Tetragonal YIn2AlSb4 from first principles

This crystal was modelled from ScIn2AlN4 (I4/mmm; itself made from ScN by substitution) by replacing Sc by Y, then replacing N by Sb.

How was it computed?
Structure relaxed by r2SCAN in the program VASP. Relaxed separately: PBEsol (VASP) and the machine-learned potential PET-MAD-S 1.6.

Computing times, on virtual CPUs of a shared Intel Xeon server
Method | k-points | One run
r2SCAN (VASP) | 10×10×10 | 3.6 min on 8 CPUs
PBEsol (VASP) | 10×10×10 | 2.5 min on 4 CPUs
LAK (VASP) | 10×10×10 | 12 min on 4 CPUs
SCAN+rVV10 (VASP) | 10×10×10 | 8 min on 4 CPUs
HSE06 (VASP) | 5×5×5 | 46 min on 16 CPUs
PET-MAD-S 1.6 | n/a | under 1 s on 1 CPU
One run is the wall time to compute the 8-atom cell from scratch, at fixed geometry with those k-points, plus any analysis of its bands, orbitals and charges, which differs between methods.

A machine-learned potential finds that this structure, once disturbed, distorts and gains at least 50 meV per atom. The density of states is a broadened average over interpolated bands, and can be 20% or more from the value at the Fermi level itself.

Where are the atoms?
{"space_group": "I4/mmm (No. 139)", "abc_angstrom": [6.1, 6.1, 12.017], "angles": [90, 90, 90], "sites": [["Sb", "4e", 0, 0, 0.232], ["Sb", "4c", 0, 0.5, 0], ["Al", "2a", 0, 0, 0], ["Y", "2b", 0, 0, 0.5], ["In", "4d", 0, 0.5, 0.25]]}

What is known of its stability?
At 0 K, PET-MAD-S 1.6 finds it unstable, with imaginary vibration at the zone centre (down to 93i cm⁻¹).

What does the calculation predict?
Formation energy (eV/atom): r2SCAN gives −0.265, PBEsol gives −0.186, PET-MAD-S 1.6 gives −0.283
Volume per atom (Å³): r2SCAN gives 27.95, PBEsol gives 27.19, PET-MAD-S 1.6 gives 27.93
Bulk modulus (GPa): PET-MAD-S 1.6 gives 60
Density of states at E_F (states/eV per atom): r2SCAN gives 0.49, PBEsol gives 0.52

It has no band gap in r2SCAN.